Hexagonal Ti6InSn2 from first principles

Ti6InSn2 was derived from Ti6GaSn2 (P-62m) by replacing Ga by In.

How was it computed?
Structure relaxed by r2SCAN in our DFT code. Relaxed separately: the hybrid HSE06 (our DFT code) and PBEsol (our DFT code).

Computing times, on virtual CPUs of a shared AMD EPYC server
Method | k-points | One run
r2SCAN (our DFT code) | 5×5×9 | 56 s on 1 CPU
PBEsol (our DFT code) | 5×5×9 | 27 s on 1 CPU
OFR2 (VASP) | 5×5×9 | not given
r2SCAN+SOC (our DFT code) | 5×5×9 | 2 min on 1 CPU
HSE06 (our DFT code) | 5×5×9 | 71 s on 6 CPUs
HSE12s (our DFT code) | 5×5×9 | 70 s on 6 CPUs
One run is the wall time to compute the 9-atom cell from scratch, at fixed geometry with those k-points, plus any analysis of its bands, orbitals and charges, which differs between methods.

The resistivity is only the part that phonons cause in a perfect, ordered crystal, by the Boltzmann equation with harmonic phonons and no thermal expansion. In tests, half of 74 compounds measured 1.1 to 2 times r2SCAN's value, or 1.2 to 2.1 times PBEsol's, in part from their defects. A quarter measured more, carbides often several times as much, and a few about a third less than was computed. With a mean free path under about 3 nm a real metal's resistivity begins to saturate. That is left out, and may be why PBEsol puts titanium's and vanadium's about 25% high. Vanadium's is 60% high in r2SCAN, which makes its coupling too strong. The mean over directions is the inverse of the mean conductivity, and is near a polycrystal's value. HSE06 tends to make a metal's bands too wide and its moments too large, so a GGA is often nearer to measurement.

Where are the atoms?
Hexagonal, P-62m (No. 189), with a = 7.472 Å, c = 3.534 Å
Ti 3f (0, 0.3974, 0), 3g (0, 0.7283, 1/2)
In 1a (0, 0, 0)
Sn 2d (1/3, 2/3, 1/2)

What does the calculation predict?
Property | r2SCAN | HSE06 | PBEsol
Formation energy (eV/atom) | −0.217 | −0.185 | −0.223
Volume per atom (Å³) | 18.98 | 18.75 | 18.50
Resistivity from phonons at 300 K (mean over directions), in μΩ cm | 69.8 | n/a | 71.2
Bulk modulus (GPa) | n/a | n/a | 117

It has no band gap in r2SCAN, and the states at the Fermi level are mainly Ti d. It has none in HSE06 or HSE12s either. The machine-learned potential PET-MAD-S 1.6 has no result, as it relaxes the crystal to another structure.

What is known of its stability?
At 0 K, r2SCAN finds no imaginary vibration in a supercell of 144 atoms.